Mn4AlZn3 (Im-3m)

Mn4AlZn3 was derived from MnAl (Pm-3m) by replacing 75% of the Al by Zn in an ordered pattern.

How was it computed?
Structure relaxed by PBEsol in the program VASP. Also run on that structure: LDA (GPAW).

Computing times, on virtual CPUs of a shared Intel Xeon server
Method | k-points | One run
PBEsol (VASP) | 9×9×9 | not given
LDA (GPAW) | 9×9×9 | 4.9 min on 4 CPUs
RPA@PBEsol (VASP) | n/a | not given
PBEsol+DMFT (w2dynamics) | 14×14×14 | not given
One run is the wall time to compute the 8-atom cell from scratch, at fixed geometry with those k-points, plus any analysis of its bands, orbitals and charges, which differs between methods. The RPA's time for a cell covers about twenty starts of its program, on the primitive cell and several k-meshes, which count as one run. DMFT's k-points and times are for primitive cells, which can have fewer atoms, and one run covers its bands and all the iterations of its loop.

The formation energy's elemental references include antiferromagnetic fcc Mn. The orbital moments come from the runs for the magnetic anisotropy, which add spin-orbit coupling to each method's collinear density on a finer k-mesh than the one listed (in the first method, 11×11×11), with the spins along a cube axis. The element is Mn. Such a moment is a mean over its atoms, is positive along an atom's spin, and counts only what lies near the atom, in a way that differs between programs. In tests, PBEsol's were about right for Ni, but 25 to 40% below the measured ones for Fe and Co. Bulk Mn4AlZn3 was computed with parallel spins. At its relaxed geometry under PBEsol, one antiparallel start ends about 70 meV per magnetic atom higher, and no other order was tried.

Where are the atoms?
The crystal is cubic, Im-3m (No. 229), with a = 5.867 Å. Its sites are Zn 6b (0, 0, 1/2); Al 2a (0, 0, 0); Mn 8c (1/4, 1/4, 1/4).

What does the calculation predict?
Property | PBEsol | LDA
Formation energy (eV/atom) | 0.031 | n/a
Spin moment per atom (μB) | 1.27 | 1.24
Volume per atom (Å³) | 12.62 | n/a
Orbital moment of the most magnetic element (μB) | 0.017 | 0.032
Bulk modulus (GPa) | 146 | n/a

It has no band gap in PBEsol, and the states at the Fermi level are mainly Mn d. Dynamical mean-field theory (PBEsol+DMFT in w2dynamics; U = 6 eV and J = 0.76 eV on Mn d) describes the paramagnet at 600 K. Such results depend on U and J. The paramagnet is a bad metal, in which d electrons of Mn scatter too strongly to form quasiparticles, so it has no mass enhancement. It has unscreened d moments of up to 2.7 μB.

What is known of its stability?
At 0 K, PBEsol finds no imaginary vibration at the zone centre. In PBEsol it is unstable against its elements. The RPA's numerical error is about 5 meV per atom in a crystal with a clear gap and 15 in one without (40 in a magnetic metal), or at times three times that, so it doesn't resolve smaller differences. Its formation energies count from magnetic elements whose own energies can be 0.1 to 0.2 eV per atom off. In RPA@PBEsol (VASP), at the PBEsol geometry and so with some strain energy, this crystal's formation energy from the elements is −0.034 eV/atom, and its energy of mixing from MnAl and MnZn in the Pm-3m structure is 27.3 meV/atom.